Relaxed structures: K3InP2

In K3InP2, one P atom in 8 was replaced by As or Te. All runs used one cell of 24 atoms, in which the atoms and the lattice relaxed.

K3InP2 (C2/c), relaxed in r2SCAN (our DFT code):
{"group": "C2/c", "cell": {"a": 10.255, "b": 14.497, "c": 6.802, "beta": 131.53}, "sites": [["In", "4e", 0, 0.5, 0.25], ["K", "4e", 0, 0.0001, 0.75], ["K", "8f", 0.2003, 0.3163, 0.2003], ["P", "8f", 0.1894, 0.4031, 0.6894]]}

K3InP2 (C2/c), relaxed in PBEsol (our DFT code):
{"group": "C2/c", "cell": {"a": 10.183, "b": 14.378, "c": 6.758, "beta": 131.55}, "sites": [["In", "4e", 0, 0.5, 0.25], ["K", "4e", 0, 0.0001, 0.75], ["K", "8f", 0.1958, 0.3152, 0.1958], ["P", "8f", 0.1908, 0.4028, 0.6908]]}

K3InP2 (C2/c), relaxed in BEEF-vdW (VASP):
{"group": "C2/c", "cell": {"a": 10.375, "b": 14.761, "c": 6.905, "beta": 131.7}, "sites": [["In", "4e", 0, 0.5, 0.25], ["K", "4e", 0, 0, 0.75], ["K", "8f", 0.1986, 0.3146, 0.1985], ["P", "8f", 0.1897, 0.4028, 0.6897]]}

K3InP2 (C2/c), relaxed in r2SCAN+D4 (our DFT code):
{"group": "C2/c", "cell": {"a": 10.194, "b": 14.468, "c": 6.774, "beta": 131.62}, "sites": [["In", "4e", 0, 0.5, 0.25], ["K", "4e", 0, 0.0001, 0.75], ["K", "8f", 0.2033, 0.3167, 0.2034], ["P", "8f", 0.19, 0.4023, 0.69]]}

K3InP2 (started in C2/c), relaxed in HSE06 (our DFT code):
{"group": "Ibam", "cell": {"a": 7.716, "b": 14.511, "c": 6.813}, "sites": [["In", "4b", 0, 0.5, 0.25], ["K", "4a", 0, 0, 0.25], ["K", "8j", 0.194, 0.3142, 0.5], ["P", "8j", 0.1885, 0.404, 0]]}

K3InP2 (C2/c), relaxed in HISS (our DFT code):
{"group": "C2/c", "cell": {"a": 10.257, "b": 14.465, "c": 6.783, "beta": 131.4}, "sites": [["In", "4e", 0, 0.5, 0.75], ["K", "4e", 0, 0, 0.75], ["K", "8f", 0.1951, 0.3142, 0.1952], ["P", "8f", 0.1873, 0.4045, 0.6873]]}

K3InP2 (C2/c), relaxed in LDA (CP2K):
{"group": "C2/c", "cell": {"a": 10.016, "b": 14.143, "c": 6.679, "beta": 131.79}, "sites": [["In", "4e", 0, 0.5, 0.25], ["K", "4e", 0, 0.0001, 0.75], ["K", "8f", 0.201, 0.3171, 0.201], ["P", "8f", 0.193, 0.4012, 0.693]]}

As substituting for P in K3InP2 (C2/c), 1 in 8, relaxed in r2SCAN (our DFT code):
24
Lattice="3.8414 -7.266 -3.411 -3.8568 -7.2739 3.4105 -7.7012 -0.0083 -6.8248" pbc="T T T"
K -3.87 -7.269 -8.529
K -5.427 -11.884 -6.829
P -6.258 -8.699 -6.833
K -6.186 -4.583 -6.828
In -7.715 -7.289 -5.141
K -3.84 -7.324 -5.136
In 0.004 -7.264 -5.109
P -5.325 -13.153 -3.405
K -2.334 -11.861 -3.41
K -6.192 -9.964 -3.406
P -9.161 -8.663 -3.413
P -1.449 -8.681 -3.412
P 1.444 -5.852 -3.406
As -6.193 -5.805 -3.419
K -1.585 -4.621 -3.408
K -5.387 -2.615 -3.402
P -2.386 -1.406 -3.404
In -7.707 -7.28 -1.691
K -3.833 -7.314 -1.692
In -0.003 -7.273 -1.709
K -1.551 -9.949 -0.013
P -1.467 -5.876 -0.008
K -2.318 -2.69 -0.007
K -3.861 -7.264 1.707

As substituting for P in K3InP2 (C2/c), 1 in 8, relaxed in PBEsol (our DFT code):
24
Lattice="3.8139 -7.206 -3.3894 -3.8283 -7.2132 3.3886 -7.6459 -0.0079 -6.7822" pbc="T T T"
K -3.843 -7.208 -8.476
K -5.356 -11.769 -6.787
P -6.202 -8.63 -6.79
P -1.468 -5.827 -6.772
K -6.176 -4.529 -6.783
K -3.81 -7.264 -5.103
In -7.66 -7.229 -5.11
In 0.005 -7.203 -5.077
K -2.351 -11.747 -3.391
K -6.183 -9.897 -3.384
P -9.107 -8.593 -3.391
P -1.447 -8.613 -3.391
As -6.137 -5.753 -3.399
P 1.445 -5.8 -3.384
K -1.538 -4.567 -3.386
K -5.315 -2.605 -3.379
P -2.358 -1.397 -3.383
K -3.802 -7.254 -1.682
In -7.652 -7.22 -1.682
In -0.001 -7.213 -1.698
K -1.505 -9.883 -0.015
P -1.466 -5.824 -0.009
K -2.334 -2.683 -0.008
K -3.833 -7.203 1.696

As substituting for P in K3InP2 (C2/c), 1 in 8, relaxed in BEEF-vdW (VASP):
24
Lattice="3.8765 -7.4024 -3.4656 -3.8931 -7.411 3.4651 -7.7737 -0.009 -6.9354" pbc="T T T"
K -3.91 -7.404 -8.668
K -5.471 -12.085 -6.94
P -6.317 -8.87 -6.946
K -6.26 -4.641 -6.942
K -3.873 -7.471 -5.22
In -7.79 -7.428 -5.231
In 0.006 -7.4 -5.188
P -5.378 -13.4 -3.458
K -2.37 -12.057 -3.463
K -6.268 -10.18 -3.461
P -1.46 -8.85 -3.467
P -9.248 -8.826 -3.469
P 1.456 -5.956 -3.459
As -6.239 -5.901 -3.477
K -1.598 -4.686 -3.463
K -5.425 -2.676 -3.457
P -2.405 -1.437 -3.456
K -3.864 -7.461 -1.718
In -7.777 -7.417 -1.716
In -0.003 -7.411 -1.737
K -1.556 -10.163 -0.013
P -1.483 -5.984 -0.01
K -2.351 -2.768 -0.008
K -3.899 -7.399 1.735

As substituting for P in K3InP2 (C2/c), 1 in 8, relaxed in r2SCAN+D4 (our DFT code):
24
Lattice="3.812 -7.2514 -3.3971 -3.8276 -7.2593 3.3963 -7.6427 -0.0086 -6.7968" pbc="T T T"
K -3.841 -7.254 -8.495
K -5.409 -11.866 -6.801
P -6.206 -8.693 -6.806
K -6.116 -4.58 -6.802
In -7.656 -7.275 -5.12
K -3.811 -7.31 -5.115
In 0.003 -7.25 -5.088
P -5.289 -13.116 -3.392
K -2.293 -11.843 -3.395
K -6.121 -9.939 -3.392
P -9.096 -8.657 -3.399
P -1.442 -8.674 -3.398
As -6.141 -5.782 -3.406
P 1.437 -5.829 -3.392
K -1.599 -4.618 -3.394
K -5.371 -2.602 -3.39
P -2.364 -1.415 -3.389
In -7.647 -7.266 -1.685
K -3.804 -7.301 -1.684
In -0.003 -7.258 -1.702
K -1.563 -9.922 -0.012
P -1.46 -5.853 -0.007
K -2.276 -2.678 -0.007
K -3.832 -7.25 1.7

As substituting for P in K3InP2 (C2/c), 1 in 8, relaxed in HSE06 (our DFT code):
24
Lattice="3.8626 -7.2727 -3.4182 -3.8779 -7.2803 3.4174 -7.7409 -0.0084 -6.8359" pbc="T T T"
K -3.89 -7.276 -8.544
K -5.41 -11.864 -6.841
P -6.298 -8.694 -6.844
P -1.468 -5.897 -6.827
K -6.266 -4.557 -6.834
In -7.758 -7.297 -5.151
K -3.857 -7.33 -5.144
In 0.006 -7.271 -5.118
K -2.394 -11.842 -3.422
K -6.273 -10.002 -3.41
P -9.203 -8.656 -3.417
P -1.447 -8.676 -3.419
P 1.446 -5.871 -3.412
As -6.232 -5.824 -3.425
K -1.542 -4.595 -3.414
K -5.367 -2.644 -3.404
P -2.405 -1.393 -3.41
In -7.75 -7.287 -1.692
K -3.849 -7.322 -1.695
In -0.001 -7.28 -1.712
K -1.511 -9.99 -0.016
P -1.467 -5.894 -0.009
K -2.378 -2.723 -0.008
K -3.882 -7.269 1.71

As substituting for P in K3InP2 (C2/c), 1 in 8, relaxed in HISS (our DFT code):
24
Lattice="3.8518 -7.2499 -3.4034 -3.8671 -7.2577 3.4028 -7.7196 -0.0082 -6.807" pbc="T T T"
K -3.879 -7.254 -8.507
K -5.404 -11.826 -6.812
P -6.29 -8.659 -6.815
P -1.454 -5.887 -6.797
K -6.241 -4.541 -6.806
In -7.735 -7.274 -5.129
K -3.846 -7.308 -5.122
In 0.006 -7.248 -5.096
K -2.38 -11.804 -3.406
K -6.249 -9.973 -3.395
P -9.168 -8.62 -3.402
P -1.434 -8.641 -3.404
P 1.433 -5.861 -3.398
As -6.225 -5.814 -3.41
K -1.546 -4.58 -3.4
K -5.359 -2.638 -3.39
P -2.407 -1.38 -3.396
In -7.728 -7.264 -1.685
K -3.839 -7.299 -1.687
In -0.001 -7.257 -1.705
K -1.515 -9.959 -0.016
P -1.453 -5.884 -0.009
K -2.364 -2.716 -0.008
K -3.871 -7.247 1.703

As substituting for P in K3InP2 (C2/c), 1 in 8, relaxed in LDA (CP2K):
24
Lattice="3.7353 -7.0885 -3.3472 -3.7508 -7.0964 3.3467 -7.4898 -0.0084 -6.6982" pbc="T T T"
K -3.765 -7.09 -8.371
K -5.276 -11.605 -6.703
P -6.059 -8.513 -6.706
K -6.01 -4.487 -6.693
In -7.505 -7.113 -5.044
K -3.737 -7.142 -5.038
In 0.003 -7.086 -5.014
K -2.264 -11.586 -3.355
As -5.994 -5.633 -3.357
P -5.206 -12.806 -3.344
K -6.017 -9.709 -3.345
P -8.939 -8.482 -3.349
P -1.436 -8.496 -3.349
P 1.43 -5.683 -3.342
K -1.544 -4.517 -3.344
K -5.249 -2.536 -3.336
P -2.295 -1.4 -3.341
In -7.496 -7.105 -1.663
K -3.73 -7.134 -1.663
In -0.003 -7.095 -1.676
K -1.514 -9.696 -0.015
P -1.455 -5.706 -0.007
K -2.247 -2.611 -0.006
K -3.756 -7.088 1.675

Te substituting for P in K3InP2 (C2/c), 1 in 8, spin-polarized, relaxed in r2SCAN (our DFT code):
24
Lattice="3.8532 -7.3665 -3.4781 -3.933 -7.3857 3.4293 -7.7966 -0.0646 -6.9193" pbc="T T T"
K -3.996 -7.401 -8.664
K -5.52 -12.15 -6.975
P -6.37 -8.905 -6.96
K -6.38 -4.6 -7.001
P -1.524 -6.011 -6.897
In -7.95 -7.57 -5.349
K -3.869 -7.535 -5.269
In 0.003 -7.351 -5.166
K -2.463 -12.049 -3.482
P -9.311 -8.76 -3.469
P -1.459 -8.802 -3.48
P 1.412 -5.938 -3.459
Te -6.088 -5.734 -3.528
K -6.434 -10.222 -3.448
K -1.658 -4.696 -3.44
K -5.423 -2.523 -3.326
In -0.01 -7.391 -1.769
In -7.89 -7.481 -1.653
K -3.842 -7.523 -1.693
K -1.562 -10.198 -0.206
P -1.507 -6.002 -0.059
K -2.398 -2.803 -0.054
P -6.325 -8.787 0.014
K -3.953 -7.368 1.715

Te substituting for P in K3InP2 (C2/c), 1 in 8, spin-polarized, relaxed in PBEsol (our DFT code):
24
Lattice="3.8379 -7.2945 -3.4633 -3.912 -7.3085 3.4098 -7.7466 -0.0636 -6.8696" pbc="T T T"
K -3.961 -7.349 -8.611
K -5.474 -11.996 -6.928
P -6.315 -8.796 -6.893
P -1.515 -5.956 -6.872
K -6.356 -4.554 -6.946
In -7.91 -7.481 -5.306
K -3.832 -7.434 -5.226
In 0.009 -7.275 -5.139
K -2.478 -11.915 -3.463
K -6.418 -10.126 -3.45
P -1.45 -8.719 -3.465
Te -6.094 -5.712 -3.484
P -9.267 -8.685 -3.448
P 1.429 -5.883 -3.439
K -1.568 -4.61 -3.412
K -5.345 -2.542 -3.271
In -0.002 -7.316 -1.758
K -3.808 -7.446 -1.689
In -7.862 -7.418 -1.645
K -1.501 -10.115 -0.205
P -1.504 -5.925 -0.07
K -2.41 -2.777 -0.057
P -6.286 -8.685 0.006
K -3.93 -7.286 1.697

Te substituting for P in K3InP2 (C2/c), 1 in 8, spin-polarized, relaxed in BEEF-vdW (VASP):
24
Lattice="3.9008 -7.5514 -3.5554 -3.9875 -7.5582 3.4713 -7.88 -0.0857 -7.0177" pbc="T T T"
K -4.043 -7.609 -8.82
K -5.562 -12.419 -7.107
P -6.439 -9.134 -7.051
K -6.462 -4.703 -7.102
P -1.53 -6.192 -7.05
In -8.062 -7.781 -5.459
K -3.912 -7.708 -5.35
In 0.006 -7.537 -5.262
K -2.52 -12.313 -3.566
K -6.532 -10.525 -3.553
Te -6.127 -5.857 -3.558
P -9.413 -8.977 -3.537
P -1.468 -9.029 -3.547
P 1.422 -6.088 -3.53
K -1.669 -4.791 -3.499
K -5.479 -2.599 -3.356
In -0.008 -7.577 -1.816
In -7.98 -7.682 -1.688
K -3.88 -7.743 -1.728
K -1.553 -10.501 -0.226
P -1.525 -6.147 -0.078
K -2.443 -2.899 -0.068
P -6.409 -9 0.001
K -4.014 -7.531 1.728

Te substituting for P in K3InP2 (C2/c), 1 in 8, spin-polarized, relaxed in r2SCAN+D4 (our DFT code):
24
Lattice="3.8182 -7.3465 -3.4572 -3.8949 -7.3709 3.4222 -7.7249 -0.0569 -6.8927" pbc="T T T"
K -3.954 -7.368 -8.625
K -6.292 -4.588 -6.983
K -5.49 -12.123 -6.931
P -6.304 -8.891 -6.936
P -1.518 -5.982 -6.857
In -7.865 -7.548 -5.319
K -3.837 -7.527 -5.245
In 0.004 -7.332 -5.139
K -2.415 -12.018 -3.457
P -9.223 -8.751 -3.453
P -1.452 -8.79 -3.458
Te -6.019 -5.695 -3.527
K -6.347 -10.193 -3.406
P 1.403 -5.908 -3.437
K -1.682 -4.696 -3.425
P -2.36 -1.415 -3.395
K -5.404 -2.494 -3.329
In -0.011 -7.371 -1.755
K -3.814 -7.499 -1.681
In -7.804 -7.454 -1.642
K -1.584 -10.157 -0.186
P -1.495 -5.979 -0.045
K -2.35 -2.79 -0.045
K -3.912 -7.35 1.718

Te substituting for P in K3InP2 (C2/c), 1 in 8, spin-polarized, relaxed in LDA (CP2K) (doubtful):
24
Lattice="3.757 -7.1561 -3.4128 -3.8239 -7.1765 3.3806 -7.5806 -0.0498 -6.7933" pbc="T T T"
K -3.866 -7.189 -8.509
K -5.379 -11.79 -6.854
K -6.169 -4.501 -6.858
P -6.148 -8.649 -6.825
P -1.502 -5.82 -6.785
In -7.721 -7.331 -5.231
K -3.758 -7.302 -5.16
In 0.01 -7.129 -5.07
K -2.382 -11.71 -3.399
K -6.232 -9.908 -3.391
P -9.081 -8.559 -3.408
P -1.437 -8.572 -3.416
P 1.417 -5.739 -3.387
Te -5.937 -5.574 -3.42
K -1.591 -4.555 -3.368
K -5.287 -2.439 -3.242
K -3.729 -7.306 -1.654
In 0 -7.175 -1.727
In -7.688 -7.278 -1.63
K -1.508 -9.882 -0.172
P -1.486 -5.79 -0.056
K -2.321 -2.693 -0.051
P -6.135 -8.549 0.019
K -3.839 -7.149 1.688
